Relaxed structures: TaWMo5P7

One point defect at a time was put into TaWMo5P7: Ta-on-P antisite (site 3 of 7); Mo vacancy (site 3 of 5); Mo vacancy (site 4 of 5). The perfect cell has 42 atoms. Its lattice was held, and the atoms relaxed.

TaWMo5P7 (P3m1), relaxed in PBE (GPAW):
{"group": "P3m1", "cell": {"a": 3.255, "c": 22.534}, "sites": [["Mo", "1a", 0, 0, 0.1462], ["Mo", "1a", 0, 0, 0.2873], ["Mo", "1a", 0, 0, 0.4288], ["Mo", "1a", 0, 0, 0.7129], ["Mo", "1a", 0, 0, 0.8539], ["P", "1c", "2/3", "1/3", 0.0751], ["P", "1c", "2/3", "1/3", 0.2167], ["P", "1c", "2/3", "1/3", 0.3582], ["P", "1c", "2/3", "1/3", 0.4998], ["P", "1c", "2/3", "1/3", 0.6418], ["P", "1c", "2/3", "1/3", 0.7835], ["P", "1c", "2/3", "1/3", 0.925], ["Ta", "1a", 0, 0, 0.0001], ["W", "1a", 0, 0, 0.5709]]}

A neutral Ta-on-P antisite (site 3 of 7) in TaWMo5P7 (P3m1), 42-atom cell, relaxed in PBE (GPAW):
{"group": "P31m", "cell": {"a": 5.637, "c": 22.534}, "sites": [["Mo", "3c", 0, 0.3322, 0.8559], ["Mo", "3c", 0, 0.3334, 0.2864], ["Mo", "3c", 0, 0.3335, 0.1462], ["Mo", "3c", 0, 0.3409, 0.5687], ["Mo", "3c", 0, 0.4, 0.7153], ["P", "1a", 0, 0, 0.0757], ["P", "1a", 0, 0, 0.2161], ["P", "1a", 0, 0, 0.3568], ["P", "1a", 0, 0, 0.5003], ["P", "1a", 0, 0, 0.7764], ["P", "1a", 0, 0, 0.926], ["P", "2b", "1/3", "2/3", 0.0756], ["P", "2b", "1/3", "2/3", 0.2162], ["P", "2b", "1/3", "2/3", 0.3572], ["P", "2b", "1/3", "2/3", 0.4972], ["P", "2b", "1/3", "2/3", 0.639], ["P", "2b", "1/3", "2/3", 0.7896], ["P", "2b", "1/3", "2/3", 0.9266], ["Ta", "1a", 0, 0, 0.661], ["Ta", "3c", 0, 0.3337, 0.001], ["W", "3c", 0, 0.3304, 0.4275]]}

A neutral Mo vacancy (site 3 of 5) in TaWMo5P7 (P3m1), 42-atom cell, relaxed in PBE (GPAW):
{"group": "P31m", "cell": {"a": 5.637, "c": 22.534}, "sites": [["Mo", "1a", 0, 0, 0.1464], ["Mo", "1a", 0, 0, 0.2882], ["Mo", "1a", 0, 0, 0.7118], ["Mo", "1a", 0, 0, 0.8528], ["Mo", "2b", "1/3", "2/3", 0.1462], ["Mo", "2b", "1/3", "2/3", 0.2875], ["Mo", "2b", "1/3", "2/3", 0.5711], ["Mo", "2b", "1/3", "2/3", 0.7115], ["Mo", "2b", "1/3", "2/3", 0.8535], ["P", "3c", 0, 0.6635, 0.7821], ["P", "3c", 0, 0.6637, 0.3593], ["P", "3c", 0, 0.667, 0.2172], ["P", "3c", 0, 0.6673, 0.0752], ["P", "3c", 0, 0.6676, 0.9242], ["P", "3c", 0, 0.6785, 0.6405], ["P", "3c", 0, 0.6786, 0.5015], ["Ta", "1a", 0, 0, 0.9999], ["Ta", "2b", "1/3", "2/3", 0.9997], ["W", "1a", 0, 0, 0.4301], ["W", "2b", "1/3", "2/3", 0.4303]]}

A neutral Mo vacancy (site 4 of 5) in TaWMo5P7 (P3m1), 42-atom cell, relaxed in PBE (GPAW):
{"group": "P31m", "cell": {"a": 5.637, "c": 22.534}, "sites": [["Mo", "1a", 0, 0, 0.1468], ["Mo", "1a", 0, 0, 0.5702], ["Mo", "1a", 0, 0, 0.7124], ["Mo", "1a", 0, 0, 0.8538], ["Mo", "2b", "1/3", "2/3", 0.1471], ["Mo", "2b", "1/3", "2/3", 0.2872], ["Mo", "2b", "1/3", "2/3", 0.5709], ["Mo", "2b", "1/3", "2/3", 0.7126], ["Mo", "2b", "1/3", "2/3", 0.8542], ["P", "3c", 0, 0.6637, 0.4992], ["P", "3c", 0, 0.6643, 0.076], ["P", "3c", 0, 0.667, 0.6412], ["P", "3c", 0, 0.6673, 0.7832], ["P", "3c", 0, 0.6675, 0.9252], ["P", "3c", 0, 0.6787, 0.357], ["P", "3c", 0, 0.6787, 0.218], ["Ta", "1a", 0, 0, 0.0006], ["Ta", "2b", "1/3", "2/3", 0.0004], ["W", "1a", 0, 0, 0.4283], ["W", "2b", "1/3", "2/3", 0.4282]]}
